Computed properties of CrSnS2 (R-3m)

The starting structure is a calculated one from the Alexandria database (agm002779739).

PBEsol: plane-wave DFT (our DFT code), gave the structure
HSE06: hybrid DFT (our DFT code), relaxed for itself
MACE-MPA-0: machine-learned potential, relaxed for itself
MVS: meta-GGA DFT (VASP), at the PBEsol geometry

Computing times, on virtual CPUs of a shared Intel Xeon server
Method | k-points | One run
PBEsol (our DFT code) | 12×12×12 | 2.5 min on 1 CPU
MVS (VASP) | 12×12×12 | not given
r2SCAN (our DFT code) | 12×12×12 | 1.9 min on 1 CPU
HSE06 (our DFT code) | 10×10×10 | 69 s on 12 CPUs
HSE12s (our DFT code) | 10×10×10 | 94 s on 12 CPUs
MACE-MPA-0 | n/a | under 1 s on 1 CPU
PBEsol+DMFT (w2dynamics) | 12×12×12 | not given
One run is the wall time to compute the 4-atom cell from scratch, at fixed geometry with those k-points, plus any analysis of its bands, orbitals and charges, which differs between methods. DMFT's k-points and times are for primitive cells, which can have fewer atoms, and one run covers its bands and all the iterations of its loop.

The formation energy's elemental references include the S8 molecule. HSE06 tends to make a metal's bands too wide and its moments too large, so a GGA is often nearer to measurement. MVS is the meta-GGA “made very simple”, a forerunner of SCAN. The density of states is a broadened average over interpolated bands, and can be 20% or more from the value at the Fermi level itself. Bulk CrSnS2 was computed with parallel spins. At its relaxed geometry under PBEsol, the lower of two antiparallel starts ends about 15 meV per magnetic atom lower, so the moment, gap and stability given are not the ground state's.

The crystal is trigonal, R-3m (No. 166, hexagonal axes), with a = 3.401 Å, c = 24.175 Å. Its sites are S 6c (0, 0, 0.3863); Cr 3a (0, 0, 0); Sn 3b (0, 0, 1/2).

Formation energy (eV/atom): PBEsol gives −0.562, HSE06 gives −0.717, MACE-MPA-0 gives −0.518
Spin moment per atom (μB): PBEsol gives 0.71, HSE06 gives 0.75, MVS gives 0.76
Volume per atom (Å³): PBEsol gives 20.18, HSE06 gives 20.99, MACE-MPA-0 gives 21.96
Bulk modulus (GPa): PBEsol gives 69, MACE-MPA-0 gives 52
Density of states at E_F (states/eV per atom): PBEsol gives 0.47, HSE06 gives 0.13, MVS gives 0.20
Shear modulus (GPa): PBEsol gives 21, MACE-MPA-0 gives 10

It has no band gap in PBEsol, and the states at the Fermi level are mainly Cr d and S p. It has none in HSE06 or HSE12s either. Dynamical mean-field theory (PBEsol+DMFT in w2dynamics; U = 4.5 eV and J = 0.7 eV on Cr d; a static U of 3 eV on S p) describes the paramagnet at 600 K. Such results depend on U and J, and some true Mott insulators stay metals. The paramagnet is a metal whose carriers scatter off the localised d electrons of Cr, so no mass enhancement is given. It has unscreened d moments of up to 3.0 μB.

At 0 K, PBEsol finds no imaginary vibration at the zone centre, though MACE-MPA-0 finds a vibration that is very soft or unstable.